Relaxed structures: SiSe2

One point defect at a time was put into SiSe2: Si vacancy; Se-on-Si antisite; O interstitial. The perfect cell has 36 atoms. Its lattice was held, and the atoms relaxed.

A neutral Si vacancy in SiSe2 (Ibam), 36-atom cell, relaxed in PBE+D3(BJ) (VASP):
35
Lattice="8.7914 4.7427 2.9198 8.7914 -4.7427 -2.9198 0 9.4853 -5.8397" pbc="T T T"
Si 8.786 4.735 -6.921
Se 13.498 5.946 -5.853
Se 4.683 8.233 -5.858
Se 10.396 8.185 -5.909
Se 16.384 8.301 -5.674
Se 10.349 3.954 -5.302
Se 7.172 5.5 -5.327
Si 2.739 4.743 -4.38
Si 14.782 4.743 -4.38
Si 5.968 9.443 -4.38
Si 11.623 9.383 -4.381
Se 10.349 5.531 -3.458
Se 7.172 3.985 -3.433
Se 3.976 6.107 -3.001
Se 10.317 10.67 -3.001
Se 7.241 -1.205 -2.935
Se 4.683 1.252 -2.901
Se 10.396 1.3 -2.851
Se 13.498 3.539 -2.907
Se 16.021 6.025 -2.929
Se 7.229 8.203 -2.911
Se 1.526 3.558 -2.839
Se 12.768 8.121 -2.839
Se 10.021 -3.567 -2.735
Si 8.786 4.751 -1.839
Si 5.963 0 -1.46
Si 11.69 0 -1.46
Si 2.832 4.845 -1.458
Si 14.759 4.785 -1.46
Se 10.021 3.567 -0.185
Se 7.592 5.927 -0.165
Se 4.212 3.646 -0.07
Se 7.241 1.205 0.015
Se 13.003 1.097 0.07
Si 8.815 4.743 1.46

A neutral Se-on-Si antisite in SiSe2 (Ibam), 36-atom cell, relaxed in PBE+D3(BJ) (VASP):
36
Lattice="8.7914 4.7427 2.9198 8.7914 -4.7427 -2.9198 0 9.4853 -5.8397" pbc="T T T"
Si 8.845 4.746 -7.403
Se 10.268 3.504 -6.142
Se 7.447 5.941 -6.026
Se 10.397 8.284 -5.896
Se 16.279 8.301 -5.895
Se 13.36 5.956 -5.782
Se 4.577 8.259 -5.771
Se 8.746 4.584 -4.384
Si 2.905 4.749 -4.418
Si 11.692 9.474 -4.42
Si 14.661 4.764 -4.314
Si 5.87 9.479 -4.311
Se 10.413 1.229 -2.965
Se 4.231 5.949 -2.972
Se 12.972 8.25 -2.952
Se 10.403 10.697 -2.963
Se 7.162 -1.192 -2.861
Se 1.611 3.556 -2.945
Se 13.339 3.568 -2.866
Se 4.529 1.187 -2.844
Se 10.085 5.914 -2.777
Se 15.948 5.97 -2.84
Se 7.17 8.286 -2.841
Se 7.272 3.474 -2.583
Si 11.704 0.02 -1.497
Si 2.929 4.763 -1.497
Si 5.86 0 -1.392
Si 8.71 4.73 -1.36
Si 14.639 4.756 -1.394
Se 1.326 1.28 -0.056
Se 13.007 1.202 -0.021
Se 4.238 3.576 -0.031
Se 10.095 3.558 0.039
Se 7.157 1.209 0.066
Se 7.475 6.033 0.061
Si 8.796 4.794 1.457

A neutral O interstitial in SiSe2 (Ibam), 36-atom cell, relaxed in PBE+D3(BJ) (VASP):
37
Lattice="8.7914 4.7427 2.9198 8.7914 -4.7427 -2.9198 0 9.4853 -5.8397" pbc="T T T"
Si 8.82 4.721 -7.309
Se 7.518 5.988 -5.903
Se 4.525 8.283 -5.853
Se 10.099 3.56 -5.799
Se 13.306 5.966 -5.843
Se 16.329 8.227 -5.85
Se 10.446 8.377 -5.726
Si 11.835 9.714 -4.486
Si 14.566 4.741 -4.37
Si 8.799 4.821 -4.395
Si 5.803 9.468 -4.368
Si 2.913 4.618 -4.23
O 11.015 10.982 -3.789
Se 7.489 3.601 -2.959
Se 7.175 -1.181 -2.92
Se 10.4 1.144 -2.891
Se 4.582 1.228 -2.892
Se 13.281 3.573 -2.873
Se 15.905 5.957 -2.945
Se 10.054 6.052 -2.918
Se 7.022 8.205 -2.89
Se 13.046 8.505 -2.942
Se 1.619 3.374 -2.807
Se 4.233 5.833 -2.81
Se 9.964 10.378 -2.359
Si 8.771 4.798 -1.482
Si 5.867 -0.002 -1.44
Si 11.736 -0.037 -1.447
Si 2.909 4.641 -1.378
Si 14.639 4.755 -1.446
Se 13.208 1.185 -0.176
Se 10.089 3.567 -0.075
Se 1.322 1.164 -0.026
Se 7.17 1.162 0.049
Se 7.443 5.921 0.023
Se 4.205 3.419 0.057
Si 8.801 4.713 1.435
